Crystal record: V3NiSi4 (R3)

This crystal was built from Co3NiSi4 (R3; itself made from CoSi by substitution) by replacing Co by V.

PBEsol: plane-wave DFT (Quantum ESPRESSO), gave the structure
PET-OMat-S: machine-learned potential, relaxed for itself
LAK: meta-GGA DFT (VASP), at the PBEsol geometry
PBE: plane-wave DFT (VASP), relaxed for itself

Computing times, on virtual CPUs of a shared server
Method | k-points | One run
PBEsol (Quantum ESPRESSO) | 9×9×9 | 1.8 min on 8 CPUs
PBE (VASP) | 9×9×9 | not given
LAK (VASP) | 9×9×9 | not given
PET-OMat-S | n/a | under 1 s on 1 CPU
One run is the wall time to compute the 8-atom cell from scratch, at fixed geometry with those k-points, plus any analysis of its bands, orbitals and charges, which differs between methods.

The density of states is a broadened average over interpolated bands, and can be 20% or more from the value at the Fermi level itself. The properties listed below are for a state with no moment on Ni.

The crystal is trigonal (R3). Its primitive cell in extended XYZ format, in Å:
8
Lattice="3.2828 1.8953 2.6764 -3.2828 1.8953 2.6764 0 -3.7907 2.6764" pbc="T T T"
Si 2.252 0.639 3.64
Si -0.573 -2.269 3.64
Si 0 0 5.154
Si -1.679 1.631 3.64
V -2.402 -0.613 4.392
V 0.67 2.387 4.392
V 1.732 -1.774 4.392
Ni 0 0 2.869

At 0 K, PET-OMat-S finds no imaginary vibration in a supercell of 64 atoms.

Property | PBEsol | PET-OMat-S | LAK | PBE
Formation energy (eV/atom) | −0.498 | −0.427 | n/a | −0.423
Volume per atom (Å³) | 12.49 | 12.91 | n/a | 12.89
Bulk modulus (GPa) | n/a | 168 | n/a | n/a
Density of states at E_F (states/eV per atom) | 0.70 | n/a | 0.62 | 0.71

It has no band gap in PBEsol, and the states at the Fermi level are mainly V d.